ZnPt2In (Cmcm)

ZnPt2In was modelled from MgPt2In (Cmcm) by replacing Mg by Zn.

Structure relaxed by r2SCAN in our DFT code. Relaxed separately: the hybrid HSE06 (our DFT code), PBEsol (our DFT code) and the machine-learned potential SevenNet-0.

Computing times, on virtual CPUs of a shared AMD EPYC server
Method | k-points | One run
r2SCAN (our DFT code) | 7×7×8 | 80 s on 1 CPU
PBEsol (our DFT code) | 7×7×8 | 63 s on 1 CPU
mBEEF (VASP) | 7×7×8 | not given
r2SCAN+D3(BJ)+SOC (our DFT code) | 7×7×8 | 79 s on 2 CPUs
HSE06 (our DFT code) | 6×6×7 | 70 s on 6 CPUs
HISS (our DFT code) | 6×6×7 | 70 s on 6 CPUs
SevenNet-0 | n/a | under 1 s on 1 CPU
One run is the wall time to compute the 8-atom cell from scratch, at fixed geometry with those k-points, plus any analysis of its bands, orbitals and charges, which differs between methods.

HSE06 tends to make a metal's bands too wide and its moments too large, so a GGA is often nearer to measurement. The density of states is a broadened average over interpolated bands, and can be 20% or more from the value at the Fermi level itself.

The crystal is orthorhombic, Cmcm (No. 63), with a = 5.749 Å, b = 9.599 Å, c = 4.636 Å. Its sites are Zn 4c (0, 0.139, 3/4); In 4c (0, 0.352, 1/4); Pt 8g (0.245, 0.103, 1/4).

Property | Method and value
Formation energy (eV/atom) | r2SCAN gives −0.528, HSE06 gives −0.630, PBEsol gives −0.457, SevenNet-0 gives −0.472
Volume per atom (Å³) | r2SCAN gives 15.99, HSE06 gives 16.03, PBEsol gives 15.74, SevenNet-0 gives 16.52
Bulk modulus (GPa) | PBEsol gives 177, SevenNet-0 gives 145
Density of states at E_F (states/eV per atom) | r2SCAN gives 0.23, HSE06 gives 0.20, PBEsol gives 0.25
Highest phonon at Γ (cm⁻¹) | PBEsol gives 199, SevenNet-0 gives 176

It has no band gap in r2SCAN. It has none in HSE06 or HISS either.

At 0 K, PBEsol finds an imaginary vibration in a supercell of 96 atoms, which may only come from too few k-points.